Relaxed structures: HfTiNi2Si8

One point defect at a time was put into HfTiNi2Si8: Si vacancy (site 1 of 8); Si vacancy (site 7 of 8); Ni vacancy (5-fold site). The perfect cell has 36 atoms. Its lattice was held, and the atoms relaxed.

HfTiNi2Si8 (P1), relaxed in r2SCAN:
36
Lattice="-0.2682 -3.6022 -7.2804 -6.8038 5.4033 -0.2532 6.8038 5.4033 0.2532" pbc="T T T"
Si -3.383 0.001 -6.65
Si -3.383 3.603 -6.65
Ti -5.505 1.8 -6.352
Si 3.42 1.802 -6.397
Si -0.727 -1.802 -6.139
Ti 1.299 -0.001 -6.099
Si -0.727 1.8 -6.139
Ti 1.299 3.602 -6.099
Si -0.727 5.402 -6.139
Si -3.308 1.802 -4.92
Si -3.308 5.405 -4.92
Si 3.496 3.604 -4.667
Si -6.137 3.602 -4.444
Hf -1.369 0 -4.216
Si 0.666 1.801 -4.191
Hf -1.369 3.602 -4.216
Si 0.666 5.403 -4.191
Hf -1.369 7.204 -4.216
Ni 1.619 0 -3.298
Ni 1.619 3.602 -3.298
Ni 1.619 7.205 -3.298
Si -3.852 3.603 -3.112
Si 2.952 1.801 -2.859
Si 2.952 5.404 -2.859
Si -0.939 1.802 -2.05
Si -0.939 5.404 -2.05
Si -0.939 9.006 -2.05
Ni -2.304 3.602 -1.534
Ni -2.304 7.205 -1.534
Si -3.907 5.403 -1.294
Ni 4.5 5.404 -1.281
Si 2.897 3.602 -1.041
Si 2.897 7.204 -1.041
Si 0.987 1.8 -0.686
Si 0.987 5.403 -0.686
Si 0.987 9.005 -0.686

HfTiNi2Si8 (P1), relaxed in PBEsol:
36
Lattice="-0.2552 -3.5639 -7.275 -6.7059 5.3459 -0.2444 6.7059 5.3459 0.2444" pbc="T T T"
Si -3.281 0 -6.595
Si -3.281 3.564 -6.595
Ti -5.423 1.782 -6.352
Si 3.425 1.782 -6.351
Si -0.813 -1.784 -6.219
Si -0.813 1.78 -6.219
Si -0.813 5.344 -6.219
Ti 1.282 0 -6.108
Ti 1.282 3.564 -6.108
Si -3.31 1.782 -4.848
Si -3.31 5.346 -4.848
Si 3.396 3.564 -4.604
Si -6.04 3.564 -4.531
Si 0.666 1.782 -4.286
Si 0.666 5.346 -4.286
Hf -1.357 0 -4.23
Hf -1.357 3.564 -4.23
Hf -1.357 7.128 -4.23
Ni 1.512 0 -3.234
Ni 1.512 3.564 -3.234
Ni 1.512 7.128 -3.234
Si -3.801 3.564 -3.054
Si 2.905 1.782 -2.809
Si 2.905 5.346 -2.809
Si -0.865 1.784 -2.121
Si -0.865 5.348 -2.121
Si -0.865 8.912 -2.121
Ni -2.216 3.565 -1.503
Ni -2.216 7.129 -1.503
Ni 4.49 5.347 -1.259
Si -3.778 5.346 -1.224
Si 2.928 3.564 -0.98
Si 2.928 7.128 -0.98
Si 1.016 1.781 -0.715
Si 1.016 5.345 -0.715
Si 1.016 8.909 -0.715

HfTiNi2Si8 (P1), relaxed in r2SCAN+rVV10:
36
Lattice="-0.2665 -3.5925 -7.266 -6.7754 5.3887 -0.2521 6.7754 5.3887 0.2521" pbc="T T T"
Si -3.357 0 -6.628
Si -3.357 3.593 -6.628
Si 3.418 1.797 -6.376
Ti -5.484 1.796 -6.34
Si -0.746 -1.797 -6.145
Ti 1.292 -0.001 -6.088
Si -0.746 1.795 -6.145
Ti 1.292 3.592 -6.088
Si -0.746 5.388 -6.145
Si -3.304 1.797 -4.897
Si -3.304 5.39 -4.897
Si 3.472 3.594 -4.645
Si -6.112 3.592 -4.453
Hf -1.366 0 -4.211
Si 0.663 1.796 -4.201
Hf -1.366 3.592 -4.211
Si 0.663 5.389 -4.201
Hf -1.366 7.185 -4.211
Ni 1.595 0 -3.278
Ni 1.595 3.593 -3.278
Ni 1.595 7.185 -3.278
Si -3.839 3.593 -3.096
Si 2.936 1.797 -2.844
Si 2.936 5.389 -2.844
Si -0.923 1.797 -2.058
Si -0.923 5.39 -2.058
Si -0.923 8.982 -2.058
Ni -2.283 3.593 -1.527
Ni -2.283 7.185 -1.527
Si -3.876 5.388 -1.28
Ni 4.492 5.389 -1.275
Si 2.9 3.592 -1.027
Si 2.9 7.185 -1.027
Si 0.992 1.795 -0.691
Si 0.992 5.388 -0.691
Si 0.992 8.98 -0.691

A neutral Si vacancy (site 7 of 8) in HfTiNi2Si8 (P1), 36-atom cell, relaxed in r2SCAN:
35
Lattice="-0.2682 -3.6022 -7.2804 -6.8038 5.4033 -0.2532 6.8038 5.4033 0.2532" pbc="T T T"
Si -3.401 3.569 -6.65
Si 3.402 1.837 -6.392
Ti -5.556 1.888 -6.339
Si -0.777 -1.785 -6.121
Ti 1.302 -0.004 -6.083
Si -0.769 1.784 -6.123
Ti 1.248 3.523 -6.077
Si -0.675 5.412 -6.123
Si -3.295 1.772 -4.969
Si -3.286 5.406 -4.946
Si 3.504 3.626 -4.699
Si -6.155 3.613 -4.427
Hf -1.361 -0.003 -4.189
Si 0.661 1.79 -4.177
Hf -1.349 3.619 -4.212
Si 0.733 5.404 -4.214
Hf -1.346 7.187 -4.196
Ni 1.648 -0.001 -3.288
Ni 1.61 3.593 -3.252
Ni 1.622 7.214 -3.271
Si -3.831 3.586 -3.166
Si 2.987 1.819 -2.897
Si 2.961 5.4 -2.88
Si -0.926 1.802 -2.07
Si -0.909 5.412 -2.077
Si -0.943 8.999 -2.009
Ni -2.292 3.608 -1.602
Ni -2.303 7.188 -1.523
Si -3.982 5.413 -1.336
Ni 4.498 5.417 -1.277
Si 2.821 7.192 -1.066
Si 2.893 3.599 -1.035
Si 0.973 1.83 -0.68
Si 0.982 5.369 -0.671
Si 1.02 9.004 -0.658

A neutral Si vacancy (site 7 of 8) in HfTiNi2Si8 (P1), 36-atom cell, relaxed in PBEsol:
35
Lattice="-0.2552 -3.5639 -7.275 -6.7059 5.3459 -0.2444 6.7059 5.3459 0.2444" pbc="T T T"
Si -3.318 3.53 -6.586
Si 3.407 1.816 -6.332
Ti -5.488 1.862 -6.345
Si -0.838 -1.772 -6.192
Si -0.824 1.765 -6.212
Si -0.788 5.371 -6.201
Ti 1.29 -0.005 -6.087
Ti 1.229 3.497 -6.09
Si -3.306 1.7 -4.936
Si -3.283 5.35 -4.874
Si 3.404 3.633 -4.667
Si -6.052 3.572 -4.493
Si 0.668 1.774 -4.256
Hf -1.339 3.573 -4.252
Si 0.746 5.35 -4.325
Hf -1.341 0.001 -4.197
Hf -1.337 7.118 -4.209
Ni 1.549 -0.001 -3.21
Ni 1.505 3.568 -3.179
Ni 1.52 7.13 -3.188
Si -3.771 3.532 -3.128
Si 2.939 1.815 -2.849
Si 2.921 5.343 -2.805
Si -0.792 5.339 -2.167
Si -0.886 1.81 -2.12
Si -0.906 8.883 -2.066
Ni -2.217 3.616 -1.566
Ni -2.22 7.048 -1.481
Si -3.897 5.345 -1.285
Ni 4.497 5.364 -1.239
Si 2.971 3.549 -0.952
Si 2.883 7.136 -0.991
Si 0.999 1.83 -0.723
Si 1.044 5.308 -0.71
Si 1.015 8.897 -0.685

A neutral Si vacancy (site 7 of 8) in HfTiNi2Si8 (P1), 36-atom cell, relaxed in r2SCAN+rVV10:
35
Lattice="-0.2665 -3.5925 -7.266 -6.7754 5.3887 -0.2521 6.7754 5.3887 0.2521" pbc="T T T"
Si -3.379 3.559 -6.627
Si 3.399 1.832 -6.368
Ti -5.536 1.88 -6.329
Si -0.792 -1.78 -6.127
Ti 1.296 -0.005 -6.072
Si -0.784 1.778 -6.132
Ti 1.24 3.517 -6.068
Si -0.699 5.399 -6.129
Si -3.292 1.755 -4.956
Si -3.28 5.391 -4.924
Si 3.479 3.628 -4.686
Si -6.128 3.602 -4.433
Hf -1.356 -0.002 -4.182
Si 0.66 1.785 -4.185
Hf -1.346 3.607 -4.211
Si 0.733 5.39 -4.227
Hf -1.344 7.17 -4.191
Ni 1.626 -0.001 -3.267
Si -3.815 3.574 -3.151
Ni 1.587 3.585 -3.23
Ni 1.599 7.194 -3.248
Si 2.971 1.817 -2.882
Si 2.947 5.386 -2.86
Si -0.915 1.802 -2.073
Si -0.888 5.394 -2.088
Si -0.933 8.972 -2.015
Ni -2.276 3.604 -1.587
Ni -2.283 7.16 -1.514
Si -3.955 5.397 -1.323
Ni 4.492 5.404 -1.268
Si 2.904 3.588 -1.019
Si 2.829 7.176 -1.05
Si 0.979 1.828 -0.687
Si 0.991 5.354 -0.678
Si 1.02 8.979 -0.661

A neutral Ni vacancy (5-fold site) in HfTiNi2Si8 (P1), 36-atom cell, relaxed in r2SCAN:
35
Lattice="-0.2682 -3.6022 -7.2804 -6.8038 5.4033 -0.2532 6.8038 5.4033 0.2532" pbc="T T T"
Si -3.382 -0.013 -6.666
Si -3.399 3.605 -6.635
Ti -5.524 1.807 -6.36
Si 3.425 1.814 -6.396
Si -0.741 -1.804 -6.148
Ti 1.3 0 -6.096
Si -0.688 1.778 -6.144
Ti 1.297 3.595 -6.12
Si -0.687 5.424 -6.126
Si -3.337 1.783 -4.922
Si -3.333 5.421 -4.904
Si 3.384 3.611 -4.608
Si -6.14 3.603 -4.435
Hf -1.41 3.602 -4.282
Hf -1.389 0.001 -4.235
Si 0.725 1.932 -4.163
Si 0.732 5.264 -4.162
Hf -1.386 7.201 -4.227
Ni 1.595 0.054 -3.298
Ni 1.596 7.149 -3.324
Si -3.894 3.597 -3.113
Si 2.902 1.892 -2.816
Si 2.906 5.322 -2.812
Si -0.905 1.851 -2.1
Si -0.891 5.361 -2.103
Si -0.946 9.001 -2.061
Ni -2.304 3.614 -1.566
Ni -2.27 7.153 -1.542
Si -3.909 5.396 -1.298
Ni 4.545 5.445 -1.298
Si 2.935 7.211 -1.044
Si 3.035 3.601 -0.948
Si 0.994 1.83 -0.702
Si 1.021 5.373 -0.716
Si 0.985 9.005 -0.699

A neutral Ni vacancy (5-fold site) in HfTiNi2Si8 (P1), 36-atom cell, relaxed in PBEsol:
35
Lattice="-0.2552 -3.5639 -7.275 -6.7059 5.3459 -0.2444 6.7059 5.3459 0.2444" pbc="T T T"
Si -3.271 -0.025 -6.622
Si -3.321 3.561 -6.583
Ti -5.447 1.782 -6.353
Si 3.432 1.812 -6.355
Si -0.84 -1.791 -6.222
Si -0.769 1.756 -6.214
Si -0.76 5.374 -6.189
Ti 1.276 0.008 -6.094
Ti 1.278 3.555 -6.144
Si -3.323 1.754 -4.86
Si -3.325 5.369 -4.841
Si -6.046 3.564 -4.51
Si 3.271 3.571 -4.544
Hf -1.393 3.566 -4.292
Hf -1.369 -0.002 -4.24
Si 0.736 1.925 -4.234
Si 0.745 5.195 -4.237
Hf -1.368 7.126 -4.231
Ni 1.504 7.067 -3.278
Ni 1.497 0.058 -3.244
Si -3.843 3.56 -3.073
Si 2.858 1.87 -2.766
Si 2.868 5.267 -2.769
Si -0.842 1.834 -2.159
Si -0.822 5.308 -2.163
Si -0.9 8.902 -2.111
Ni -2.223 3.584 -1.545
Ni -2.191 7.058 -1.503
Ni 4.531 5.399 -1.275
Si -3.809 5.337 -1.238
Si 2.941 7.141 -1.005
Si 3.058 3.562 -0.886
Si 1.014 1.815 -0.714
Si 1.047 5.306 -0.739
Si 1.001 8.916 -0.729

A neutral Ni vacancy (5-fold site) in HfTiNi2Si8 (P1), 36-atom cell, relaxed in r2SCAN+rVV10:
35
Lattice="-0.2665 -3.5925 -7.266 -6.7754 5.3887 -0.2521 6.7754 5.3887 0.2521" pbc="T T T"
Si -3.354 -0.015 -6.645
Si -3.379 3.594 -6.614
Si 3.424 1.812 -6.375
Ti -5.503 1.801 -6.347
Si -0.763 -1.8 -6.153
Ti 1.292 0.001 -6.083
Si -0.706 1.773 -6.149
Ti 1.289 3.585 -6.113
Si -0.703 5.41 -6.129
Si -3.33 1.777 -4.901
Si -3.327 5.407 -4.883
Si 3.357 3.6 -4.586
Si -6.116 3.593 -4.443
Hf -1.406 3.592 -4.276
Hf -1.384 0.002 -4.228
Si 0.724 1.93 -4.168
Si 0.731 5.247 -4.168
Hf -1.381 7.181 -4.22
Ni 1.572 0.054 -3.281
Ni 1.574 7.129 -3.308
Si -3.882 3.587 -3.098
Si 2.887 1.886 -2.8
Si 2.892 5.308 -2.797
Si -0.89 1.846 -2.107
Si -0.876 5.346 -2.109
Si -0.934 8.977 -2.065
Ni -2.285 3.605 -1.56
Ni -2.25 7.131 -1.533
Si -3.883 5.382 -1.285
Ni 4.537 5.432 -1.292
Si 2.933 7.192 -1.035
Si 3.036 3.591 -0.936
Si 0.998 1.827 -0.704
Si 1.026 5.356 -0.72
Si 0.989 8.982 -0.703
